Relaxed structures: CaY2Pd

In CaY2Pd, one Y atom in 16 was replaced by Sc or Dy. All runs used one cell of 32 atoms, in which the atoms and the lattice relaxed.

CaY2Pd (P4/mmm), relaxed in r2SCAN (our DFT code):
{"group": "P4/mmm", "cell": {"a": 3.561, "c": 9.356}, "sites": [["Ca", "1a", 0, 0, 0], ["Pd", "1b", 0, 0, 0.5], ["Y", "2h", 0.5, 0.5, 0.323]]}

CaY2Pd (P4/mmm), relaxed in PBEsol (our DFT code):
{"group": "P4/mmm", "cell": {"a": 3.519, "c": 9.152}, "sites": [["Ca", "1a", 0, 0, 0], ["Pd", "1b", 0, 0, 0.5], ["Y", "2h", 0.5, 0.5, 0.3208]]}

CaY2Pd (P4/mmm), relaxed in SOGGA (VASP):
{"group": "P4/mmm", "cell": {"a": 3.509, "c": 9.16}, "sites": [["Ca", "1a", 0, 0, 0], ["Pd", "1b", 0, 0, 0.5], ["Y", "2h", 0.5, 0.5, 0.3211]]}

CaY2Pd (P4/mmm), relaxed in HSE06 (our DFT code):
{"group": "P4/mmm", "cell": {"a": 3.575, "c": 9.36}, "sites": [["Ca", "1a", 0, 0, 0], ["Pd", "1b", 0, 0, 0.5], ["Y", "2h", 0.5, 0.5, 0.323]]}

CaY2Pd (P4/mmm), relaxed in HISS (our DFT code):
{"group": "P4/mmm", "cell": {"a": 3.582, "c": 9.401}, "sites": [["Ca", "1a", 0, 0, 0], ["Pd", "1b", 0, 0, 0.5], ["Y", "2h", 0.5, 0.5, 0.3233]]}

CaY2Pd (P4/mmm), relaxed in optB88-vdW (CP2K):
{"group": "P4/mmm", "cell": {"a": 3.562, "c": 9.162}, "sites": [["Ca", "1a", 0, 0, 0], ["Pd", "1b", 0, 0, 0.5], ["Y", "2h", 0.5, 0.5, 0.3192]]}

Sc substituting for Y in CaY2Pd (P4/mmm), 1 in 16, relaxed in r2SCAN (our DFT code):
{"group": "I4mm", "cell": {"a": 10.037, "c": 18.671}, "sites": [["Ca", "8d", 0, 0.248, 0.9987], ["Ca", "8d", 0, 0.2518, 0.4996], ["Pd", "8d", 0, 0.2392, 0.7518], ["Pd", "8d", 0, 0.2492, 0.2509], ["Sc", "2a", 0, 0, 0.8334], ["Y", "2a", 0, 0, 0.1621], ["Y", "2a", 0, 0, 0.3399], ["Y", "2a", 0, 0, 0.6587], ["Y", "4b", 0, 0.5, 0.162], ["Y", "4b", 0, 0.5, 0.3375], ["Y", "8c", 0.2465, 0.2465, 0.8392], ["Y", "8c", 0.2496, 0.2496, 0.1615]]}

Sc substituting for Y in CaY2Pd (P4/mmm), 1 in 16, relaxed in PBEsol (our DFT code):
{"group": "I4mm", "cell": {"a": 9.919, "c": 18.26}, "sites": [["Ca", "8d", 0, 0.2478, 0.9986], ["Ca", "8d", 0, 0.2522, 0.4997], ["Pd", "8d", 0, 0.239, 0.7515], ["Pd", "8d", 0, 0.2484, 0.2512], ["Sc", "2a", 0, 0, 0.8343], ["Y", "2a", 0, 0, 0.161], ["Y", "2a", 0, 0, 0.3412], ["Y", "2a", 0, 0, 0.6569], ["Y", "4b", 0, 0.5, 0.1614], ["Y", "4b", 0, 0.5, 0.3385], ["Y", "8c", 0.2467, 0.2467, 0.8403], ["Y", "8c", 0.2495, 0.2495, 0.1605]]}

Sc substituting for Y in CaY2Pd (P4/mmm), 1 in 16, relaxed in SOGGA (VASP):
{"group": "I4mm", "cell": {"a": 9.893, "c": 18.276}, "sites": [["Ca", "8d", 0, 0.248, 0.9986], ["Ca", "8d", 0, 0.2521, 0.4997], ["Pd", "8d", 0, 0.2389, 0.7515], ["Pd", "8d", 0, 0.2479, 0.251], ["Sc", "2a", 0, 0, 0.8349], ["Y", "2a", 0, 0, 0.1608], ["Y", "2a", 0, 0, 0.3411], ["Y", "2a", 0, 0, 0.6573], ["Y", "4b", 0, 0.5, 0.1615], ["Y", "4b", 0, 0.5, 0.3382], ["Y", "8c", 0.2468, 0.2468, 0.8402], ["Y", "8c", 0.2496, 0.2496, 0.1606]]}

Sc substituting for Y in CaY2Pd (P4/mmm), 1 in 16, relaxed in HSE06 (our DFT code):
{"group": "I4mm", "cell": {"a": 10.076, "c": 18.679}, "sites": [["Ca", "8d", 0, 0.2483, 0.9987], ["Ca", "8d", 0, 0.2513, 0.4995], ["Pd", "8d", 0, 0.2395, 0.7519], ["Pd", "8d", 0, 0.2497, 0.2509], ["Sc", "2a", 0, 0, 0.8334], ["Y", "2a", 0, 0, 0.1622], ["Y", "2a", 0, 0, 0.3398], ["Y", "2a", 0, 0, 0.659], ["Y", "4b", 0, 0.5, 0.1618], ["Y", "4b", 0, 0.5, 0.3376], ["Y", "8c", 0.2465, 0.2465, 0.8392], ["Y", "8c", 0.2496, 0.2496, 0.1615]]}

Sc substituting for Y in CaY2Pd (P4/mmm), 1 in 16, relaxed in HISS (our DFT code):
{"group": "I4mm", "cell": {"a": 10.094, "c": 18.767}, "sites": [["Ca", "8d", 0, 0.2484, 0.9987], ["Ca", "8d", 0, 0.2512, 0.4995], ["Pd", "8d", 0, 0.2391, 0.7519], ["Pd", "8d", 0, 0.2496, 0.2509], ["Sc", "2a", 0, 0, 0.8334], ["Y", "2a", 0, 0, 0.1623], ["Y", "2a", 0, 0, 0.3397], ["Y", "2a", 0, 0, 0.6594], ["Y", "4b", 0, 0.5, 0.1619], ["Y", "4b", 0, 0.5, 0.3373], ["Y", "8c", 0.2465, 0.2465, 0.839], ["Y", "8c", 0.2496, 0.2496, 0.1617]]}

Sc substituting for Y in CaY2Pd (P4/mmm), 1 in 16, relaxed in optB88-vdW (CP2K):
{"group": "I4mm", "cell": {"a": 10.042, "c": 18.278}, "sites": [["Ca", "8d", 0, 0.2477, 0.9986], ["Ca", "8d", 0, 0.2517, 0.4997], ["Pd", "8d", 0, 0.2414, 0.752], ["Pd", "8d", 0, 0.2495, 0.2509], ["Sc", "2a", 0, 0, 0.8342], ["Y", "2a", 0, 0, 0.1601], ["Y", "2a", 0, 0, 0.3414], ["Y", "2a", 0, 0, 0.6573], ["Y", "4b", 0, 0.5, 0.1602], ["Y", "4b", 0, 0.5, 0.3398], ["Y", "8c", 0.2468, 0.2468, 0.8411], ["Y", "8c", 0.2496, 0.2496, 0.1595]]}
